Relaxed structures: HfZrO4

Films of HfZrO4 with (001) faces were cut to different thicknesses. Each has the bulk's composition, and bare surfaces. Indices refer to the conventional cell of the ordered crystal (P21/c). On the tetragonal axes of the simpler crystal in which Zr and Hf aren't told apart, (001) is of the type {101}. The in-plane lattice was held at the bulk's, and all atoms relaxed.

The (001) surface of HfZrO4 (P21/c), 5.4 Å film, relaxed in PBE (Quantum ESPRESSO):
12
Lattice="5.8716 0 0 0 4.8888 0 0 0 17.3786" pbc="T T F"
O 5.737 1.053 6.546
O 2.787 1.398 6.569
Zr 4.174 0.281 7.421
Hf 1.219 2.195 7.46
O 5.308 3.401 8.079
O 2.352 3.895 8.09
O 3.965 0.957 9.3
O 1.049 1.45 9.288
Hf 2.182 4.639 9.919
Zr 5.099 2.725 9.957
O 3.536 3.497 10.833
O 0.614 3.842 10.81

The (001) surface of HfZrO4 (P21/c), 8.1 Å film, relaxed in PBE (Quantum ESPRESSO):
18
Lattice="5.8716 0 0 0 4.8888 0 0 0 20.0808" pbc="T T F"
O 5.72 1.046 6.586
O 2.777 1.422 6.592
Zr 4.139 0.191 7.38
Hf 1.2 2.299 7.426
O 5.296 3.37 8.144
O 2.333 3.945 8.159
O 1.054 1.499 9.249
O 3.975 0.934 9.255
Hf 2.268 0 10.04
Zr 5.203 2.444 10.04
O 3.482 3.389 10.832
O 0.56 3.955 10.826
O 2.202 0.943 11.922
O 5.111 1.519 11.937
Hf 3.335 2.59 12.655
Zr 0.396 4.697 12.701
O 1.758 3.467 13.489
O 4.687 3.843 13.494
